Relaxed structures: Ag2CuIn2

In Ag2CuIn2, every In atom was replaced by Al, Ga, Sn or Au. Each began in the structure of Ag2CuIn2, and the atoms and the lattice relaxed within its symmetry.

Ag2CuIn2 (I4mm), unstable to distortion according to a learned potential, relaxed in PBEsol (our DFT code):
{"group": "I4mm", "cell": {"a": 3.381, "c": 16.012}, "sites": [["Ag", "2a", 0, 0, 0.586], ["Ag", "2a", 0, 0, 0.993], ["Cu", "2a", 0, 0, 0.4125], ["In", "2a", 0, 0, 0.1891], ["In", "2a", 0, 0, 0.8194]]}

Ag2CuIn2 (I4mm), unstable to distortion according to a learned potential, relaxed in AM05 (VASP):
{"group": "I4mm", "cell": {"a": 3.381, "c": 16.004}, "sites": [["Ag", "2a", 0, 0, 0.586], ["Ag", "2a", 0, 0, 0.9932], ["Cu", "2a", 0, 0, 0.4123], ["In", "2a", 0, 0, 0.1893], ["In", "2a", 0, 0, 0.8192]]}

Ag2CuIn2 (I4mm), unstable to distortion according to a learned potential, relaxed in vdW-DF3-opt1 (Quantum ESPRESSO):
{"group": "I4mm", "cell": {"a": 3.372, "c": 16.2}, "sites": [["Ag", "2a", 0, 0, 0.5856], ["Ag", "2a", 0, 0, 0.9924], ["Cu", "2a", 0, 0, 0.4128], ["In", "2a", 0, 0, 0.1894], ["In", "2a", 0, 0, 0.8198]]}

Ag2CuIn2 (I4mm), unstable to distortion according to a learned potential, relaxed in r2SCAN+rVV10 (our DFT code):
{"group": "I4mm", "cell": {"a": 3.387, "c": 16.081}, "sites": [["Ag", "2a", 0, 0, 0.5861], ["Ag", "2a", 0, 0, 0.9928], ["Cu", "2a", 0, 0, 0.4115], ["In", "2a", 0, 0, 0.1902], ["In", "2a", 0, 0, 0.8193]]}

Ag2CuIn2 (I4mm), unstable to distortion according to a learned potential, relaxed in HSE06 (our DFT code):
{"group": "I4mm", "cell": {"a": 3.475, "c": 15.892}, "sites": [["Ag", "2a", 0, 0, 0.5874], ["Ag", "2a", 0, 0, 0.994], ["Cu", "2a", 0, 0, 0.4106], ["In", "2a", 0, 0, 0.1907], ["In", "2a", 0, 0, 0.8173]]}

Ag2CuAl2 (I4mm), unstable to distortion according to a learned potential, relaxed in PBEsol (our DFT code):
{"group": "I4mm", "cell": {"a": 3.299, "c": 13.93}, "sites": [["Ag", "2a", 0, 0, 0.6079], ["Ag", "2a", 0, 0, 0.9936], ["Al", "2a", 0, 0, 0.2001], ["Al", "2a", 0, 0, 0.8106], ["Cu", "2a", 0, 0, 0.3878]]}

Ag2CuAl2 (I4mm), unstable to distortion according to a learned potential, relaxed in vdW-DF3-opt1 (Quantum ESPRESSO):
{"group": "I4mm", "cell": {"a": 3.316, "c": 13.89}, "sites": [["Ag", "2a", 0, 0, 0.6086], ["Ag", "2a", 0, 0, 0.9938], ["Al", "2a", 0, 0, 0.2004], ["Al", "2a", 0, 0, 0.8105], ["Cu", "2a", 0, 0, 0.3867]]}

Ag2CuAl2 (I4mm), unstable to distortion according to a learned potential, relaxed in r2SCAN+rVV10 (our DFT code):
{"group": "I4mm", "cell": {"a": 3.276, "c": 14.154}, "sites": [["Ag", "2a", 0, 0, 0.6079], ["Ag", "2a", 0, 0, 0.9927], ["Al", "2a", 0, 0, 0.2017], ["Al", "2a", 0, 0, 0.8106], ["Cu", "2a", 0, 0, 0.3871]]}

Ag2CuAl2 (I4mm), unstable to distortion according to a learned potential, relaxed in HSE06 (our DFT code):
{"group": "I4mm", "cell": {"a": 3.329, "c": 14.202}, "sites": [["Ag", "2a", 0, 0, 0.6086], ["Ag", "2a", 0, 0, 0.9931], ["Al", "2a", 0, 0, 0.2016], ["Al", "2a", 0, 0, 0.8096], ["Cu", "2a", 0, 0, 0.387]]}

Ag2CuGa2 (I4mm), relaxed in PBEsol (our DFT code):
{"group": "I4mm", "cell": {"a": 3.349, "c": 13.743}, "sites": [["Ag", "2a", 0, 0, 0.6041], ["Ag", "2a", 0, 0, 0.9942], ["Cu", "2a", 0, 0, 0.3913], ["Ga", "2a", 0, 0, 0.2019], ["Ga", "2a", 0, 0, 0.8085]]}

Ag2CuGa2 (I4mm), relaxed in vdW-DF3-opt1 (Quantum ESPRESSO):
{"group": "I4mm", "cell": {"a": 3.362, "c": 13.795}, "sites": [["Ag", "2a", 0, 0, 0.6036], ["Ag", "2a", 0, 0, 0.994], ["Cu", "2a", 0, 0, 0.3915], ["Ga", "2a", 0, 0, 0.2022], ["Ga", "2a", 0, 0, 0.8087]]}

Ag2CuGa2 (I4mm), relaxed in r2SCAN+rVV10 (our DFT code):
{"group": "I4mm", "cell": {"a": 3.352, "c": 13.814}, "sites": [["Ag", "2a", 0, 0, 0.6042], ["Ag", "2a", 0, 0, 0.9939], ["Cu", "2a", 0, 0, 0.3905], ["Ga", "2a", 0, 0, 0.203], ["Ga", "2a", 0, 0, 0.8084]]}

Ag2CuGa2 (I4mm), relaxed in HSE06 (our DFT code):
{"group": "I4mm", "cell": {"a": 3.371, "c": 14.212}, "sites": [["Ag", "2a", 0, 0, 0.6042], ["Ag", "2a", 0, 0, 0.9934], ["Cu", "2a", 0, 0, 0.3912], ["Ga", "2a", 0, 0, 0.2023], ["Ga", "2a", 0, 0, 0.809]]}

Ag2CuSn2 (I4mm), unstable to distortion according to a learned potential, relaxed in PBEsol (our DFT code):
{"group": "I4mm", "cell": {"a": 3.111, "c": 19.774}, "sites": [["Ag", "2a", 0, 0, 0.5805], ["Ag", "2a", 0, 0, 0.9905], ["Cu", "2a", 0, 0, 0.4155], ["Sn", "2a", 0, 0, 0.1846], ["Sn", "2a", 0, 0, 0.829]]}

Ag2CuSn2 (I4mm), unstable to distortion according to a learned potential, relaxed in vdW-DF3-opt1 (Quantum ESPRESSO):
{"group": "I4mm", "cell": {"a": 3.125, "c": 19.831}, "sites": [["Ag", "2a", 0, 0, 0.5803], ["Ag", "2a", 0, 0, 0.9904], ["Cu", "2a", 0, 0, 0.4156], ["Sn", "2a", 0, 0, 0.1844], ["Sn", "2a", 0, 0, 0.8293]]}

Ag2CuSn2 (I4mm), unstable to distortion according to a learned potential, relaxed in r2SCAN+rVV10 (our DFT code):
{"group": "I4mm", "cell": {"a": 3.107, "c": 20.161}, "sites": [["Ag", "2a", 0, 0, 0.5797], ["Ag", "2a", 0, 0, 0.9901], ["Cu", "2a", 0, 0, 0.4156], ["Sn", "2a", 0, 0, 0.1839], ["Sn", "2a", 0, 0, 0.8307]]}

Ag2CuSn2 (I4mm), unstable to distortion according to a learned potential, relaxed in HSE06 (our DFT code):
{"group": "I4mm", "cell": {"a": 3.141, "c": 20.529}, "sites": [["Ag", "2a", 0, 0, 0.5798], ["Ag", "2a", 0, 0, 0.9908], ["Cu", "2a", 0, 0, 0.4163], ["Sn", "2a", 0, 0, 0.1819], ["Sn", "2a", 0, 0, 0.8312]]}

Ag2CuAu2 (I4mm), relaxed in PBEsol (our DFT code):
{"group": "I4mm", "cell": {"a": 2.839, "c": 19.519}, "sites": [["Ag", "2a", 0, 0, 0.5961], ["Ag", "2a", 0, 0, 0.9906], ["Au", "2a", 0, 0, 0.202], ["Au", "2a", 0, 0, 0.8112], ["Cu", "2a", 0, 0, 0.4002]]}

Ag2CuAu2 (I4mm), relaxed in AM05 (VASP):
{"group": "I4mm", "cell": {"a": 2.835, "c": 19.52}, "sites": [["Ag", "2a", 0, 0, 0.5963], ["Ag", "2a", 0, 0, 0.9907], ["Au", "2a", 0, 0, 0.2021], ["Au", "2a", 0, 0, 0.8109], ["Cu", "2a", 0, 0, 0.4]]}

Ag2CuAu2 (I4mm), relaxed in vdW-DF3-opt1 (Quantum ESPRESSO):
{"group": "I4mm", "cell": {"a": 2.852, "c": 19.583}, "sites": [["Ag", "2a", 0, 0, 0.5959], ["Ag", "2a", 0, 0, 0.9904], ["Au", "2a", 0, 0, 0.2019], ["Au", "2a", 0, 0, 0.8115], ["Cu", "2a", 0, 0, 0.4003]]}

Ag2CuAu2 (I4mm), relaxed in r2SCAN+rVV10 (our DFT code):
{"group": "I4mm", "cell": {"a": 2.85, "c": 19.629}, "sites": [["Ag", "2a", 0, 0, 0.5959], ["Ag", "2a", 0, 0, 0.9902], ["Au", "2a", 0, 0, 0.202], ["Au", "2a", 0, 0, 0.8119], ["Cu", "2a", 0, 0, 0.4]]}

Ag2CuAu2 (I4mm), relaxed in HSE06 (our DFT code):
{"group": "I4mm", "cell": {"a": 2.885, "c": 19.827}, "sites": [["Ag", "2a", 0, 0, 0.5972], ["Ag", "2a", 0, 0, 0.9907], ["Au", "2a", 0, 0, 0.2027], ["Au", "2a", 0, 0, 0.8104], ["Cu", "2a", 0, 0, 0.399]]}

Ag2CuAu2 (I4mm), held on the lattice of Ag2CuIn2, relaxed in r2SCAN (our DFT code):
{"group": "I4mm", "cell": {"a": 3.408, "c": 16.192}, "sites": [["Ag", "2a", 0, 0, 0.6011], ["Ag", "2a", 0, 0, 0.9905], ["Au", "2a", 0, 0, 0.2058], ["Au", "2a", 0, 0, 0.8127], ["Cu", "2a", 0, 0, 0.39]]}

Ag2CuAu2 (I4mm), held on the lattice of Ag2CuIn2, relaxed in PBEsol (our DFT code):
{"group": "I4mm", "cell": {"a": 3.381, "c": 16.013}, "sites": [["Ag", "2a", 0, 0, 0.6012], ["Ag", "2a", 0, 0, 0.9905], ["Au", "2a", 0, 0, 0.2058], ["Au", "2a", 0, 0, 0.8109], ["Cu", "2a", 0, 0, 0.3916]]}

Ag2CuAu2 (I4mm), held on the lattice of Ag2CuIn2, relaxed in vdW-DF3-opt1 (Quantum ESPRESSO):
{"group": "I4mm", "cell": {"a": 3.372, "c": 16.198}, "sites": [["Ag", "2a", 0, 0, 0.5999], ["Ag", "2a", 0, 0, 0.9902], ["Au", "2a", 0, 0, 0.2051], ["Au", "2a", 0, 0, 0.8118], ["Cu", "2a", 0, 0, 0.3931]]}

Ag2CuAu2 (I4mm), held on the lattice of Ag2CuIn2, relaxed in r2SCAN+rVV10 (our DFT code):
{"group": "I4mm", "cell": {"a": 3.387, "c": 16.077}, "sites": [["Ag", "2a", 0, 0, 0.6005], ["Ag", "2a", 0, 0, 0.9907], ["Au", "2a", 0, 0, 0.2053], ["Au", "2a", 0, 0, 0.8121], ["Cu", "2a", 0, 0, 0.3914]]}

Ag2CuAu2 (I4mm), held on the lattice of Ag2CuIn2, relaxed in HSE06 (our DFT code):
{"group": "I4mm", "cell": {"a": 3.474, "c": 15.904}, "sites": [["Ag", "2a", 0, 0, 0.6041], ["Ag", "2a", 0, 0, 0.9919], ["Au", "2a", 0, 0, 0.2064], ["Au", "2a", 0, 0, 0.8093], ["Cu", "2a", 0, 0, 0.3884]]}
